Computed properties of Ga2GeSe (I-42d)

This crystal was built from Ga2GeS (I-42d) by replacing S by Se.

How was it computed?
PBEsol: plane-wave DFT (GPAW), gave the structure
HSE06: hybrid DFT (VASP), relaxed for itself
SevenNet-0: machine-learned potential, relaxed for itself
mBEEF: meta-GGA DFT (VASP), relaxed for itself

Computing times, on virtual CPUs of a shared Intel Xeon server
Method | k-points | One run
PBEsol (GPAW) | 7×7×7 | 63 s on 2 CPUs
mBEEF (VASP) | 7×7×7 | not given
HSE06 (VASP) | 3×3×3 | not given
SevenNet-0 | n/a | under 1 s on 1 CPU
One run is the wall time to compute the 8-atom cell from scratch, at fixed geometry with those k-points, plus any analysis of its bands, orbitals and charges, which differs between methods. Semilocal runs correct the energies, forces and stresses of HSE06 (VASP) for a coarse k-mesh, and a single run's time leaves them out.

mBEEF is a meta-GGA that was fitted to molecules, solids and adsorption together. mBEEF typically makes a semiconductor's gap 0.5 eV too narrow. The HSE06 k-mesh is coarse, which can put its gap about 0.05 eV off.

Where are the atoms?
data_Ga2GeSe
_symmetry_space_group_name_H-M 'I-42d'
_symmetry_Int_Tables_number 122
_cell_length_a 5.738
_cell_length_b 5.738
_cell_length_c 11.598
_cell_angle_alpha 90
_cell_angle_beta 90
_cell_angle_gamma 90
loop_
_atom_site_label
_atom_site_fract_x
_atom_site_fract_y
_atom_site_fract_z
Se1 0 0 0.5
Ga1 0.25 0.2695 0.375
Ge1 0 0 0

Ga has 2 Ge at 2.43 and 2 Se at 2.56 Å.

What does the calculation predict?
Band gap (eV): PBEsol gives 0.32, HSE06 gives 1.12, mBEEF gives 0.69
Formation energy (eV/atom): PBEsol gives −0.269, HSE06 gives −0.353, SevenNet-0 gives −0.299, mBEEF gives −0.276
Volume per atom (Å³): PBEsol gives 23.87, HSE06 gives 24.01, SevenNet-0 gives 24.58, mBEEF gives 23.86
Bulk modulus (GPa): PBEsol gives 59, SevenNet-0 gives 37
Harmonic-mean electron mass (m_e): PBEsol gives 0.023, HSE06 gives 0.061, mBEEF gives 0.046
Harmonic-mean hole mass (m_e): PBEsol gives 0.06, HSE06 gives 0.15, mBEEF gives 0.16

In PBEsol the gap is direct; the valence edge is mainly Se p and Ge p; the conduction edge is mainly Ga s and Ge s.

What is known of its stability?
At 0 K, PBEsol finds no imaginary vibration at the zone centre.